Crystal record: Ti2CoAl3 (P63/mmc)

Ti2CoAl3 was built from Ti2PtAl3 (P63/mmc) by replacing Pt by Co.

How was it computed?
We optimised the atoms and lattice with plane-wave r2SCAN in VASP, keeping the symmetry. We then ran optB86b-vdW+SOC (VASP) on the result. For comparison we relaxed it with PBEsol (VASP) and the machine-learned potential PET-OMat-S.

Computing times, on virtual CPUs of a shared Intel Xeon server
Method | k-points | One run
r2SCAN (VASP) | 7×7×4 | not given
r2SCAN (GPAW) | 7×7×4 | 5.1 min on 8 CPUs
PBEsol (VASP) | 7×7×4 | not given
optB86b-vdW+SOC (VASP) | 7×7×4 | not given
PET-OMat-S | n/a | under 1 s on 1 CPU
PBEsol+DMFT (w2dynamics) | 8×8×4 | not given
One run is the wall time to compute the 12-atom cell from scratch, at fixed geometry with those k-points, plus any analysis of its bands, orbitals and charges, which differs between methods. DMFT's k-points and times are for primitive cells, which can have fewer atoms, and one run covers its bands and all the iterations of its loop.

r2SCAN tends to overstate a metal's moments. The density of states is a broadened average over interpolated bands, and can be 20% or more from the value at the Fermi level itself. Bulk Ti2CoAl3 was computed with parallel spins. At its relaxed geometry under PBEsol, one antiparallel start ends within 15 meV per magnetic atom, so the true order is left open. That test may not hold for r2SCAN, which finds much larger moments.

Where are the atoms?
The crystal is hexagonal, P63/mmc (No. 194), with a = 5.094 Å, c = 7.863 Å. Its sites are Al 6h (0.3332, 0.1666, 1/4); Ti 4f (1/3, 2/3, 0.063); Co 2a (0, 0, 0).

What is known of its stability?
At 0 K, PET-OMat-S finds a vibration that is very soft or unstable.

What does the calculation predict?
Property | Method and value
Formation energy (eV/atom) | r2SCAN gives −0.482, PBEsol gives −0.434, PET-OMat-S gives −0.450
Spin moment per atom (μB) | r2SCAN gives 0.45, PBEsol gives 0.28, optB86b-vdW+SOC gives 0.28
Volume per atom (Å³) | r2SCAN gives 14.73, PBEsol gives 14.49, PET-OMat-S gives 14.89
Bulk modulus (GPa) | PET-OMat-S gives 124
Density of states within 0.4 eV of E_F (states/eV per atom) | r2SCAN gives 0.61, PBEsol gives 0.97, optB86b-vdW+SOC gives 0.99

It has no band gap in r2SCAN, and the states at the Fermi level are mainly Ti d and Co d. The force field EAM disagrees on the volume per atom, giving 15.96 Å³. Dynamical mean-field theory (PBEsol+DMFT in w2dynamics; U = 7.3 eV and J = 0.88 eV on Co d; U = 3.7 eV and J = 0.57 eV on Ti d) describes the paramagnet at 600 K. Such results depend on U and J. The paramagnet is a Fermi liquid. It has a mass enhancement of 1.4 and no large unscreened d moment.